Mg2Ni2Sn (P4/mbm)

This crystal was built from Hf2Ni2Sn (P4/mbm) by replacing Hf by Mg.

The geometry is from PBE (VASP, 450 eV cutoff) under symmetry constraints. Values from the machine-learned potential SevenNet-0 follow a separate relaxation.

Computing times, on virtual CPUs of a shared server
Method | k-points | One run
PBE (VASP) | 5×5×9 | 96 s on 1 CPU
r2SCAN (VASP) | 5×5×9 | 4 min on 2 CPUs
SevenNet-0 | n/a | under 1 s on 1 CPU
One run is the wall time to compute the 10-atom cell from scratch, at fixed geometry with those k-points, plus any analysis of its bands, orbitals and charges, which differs between methods.

The cell's proportions changed by 25% as it relaxed. The density of states is a broadened average over interpolated bands, and can be 20% or more from the value at the Fermi level itself. The properties listed below are for a state with no moment on Ni.

{"space_group": "P4/mbm (No. 127)", "abc_angstrom": [6.569, 6.569, 3.925], "angles": [90, 90, 90], "sites": [["Ni", "4g", 0.3684, 0.1316, 0], ["Sn", "2a", 0, 0, 0], ["Mg", "4h", 0.1619, 0.3381, 0.5]]}

Method | Formation energy (eV/atom) | Volume per atom (Å³) | Bulk modulus (GPa) | Density of states at E_F (states/eV per atom)
PBE | −0.198 | 16.94 | n/a | 0.60
SevenNet-0 | −0.204 | 16.57 | 88 | n/a

It has no band gap in PBE, and the states at the Fermi level are mainly Ni d.

At 0 K, SevenNet-0 finds no imaginary vibration in a supercell of 80 atoms.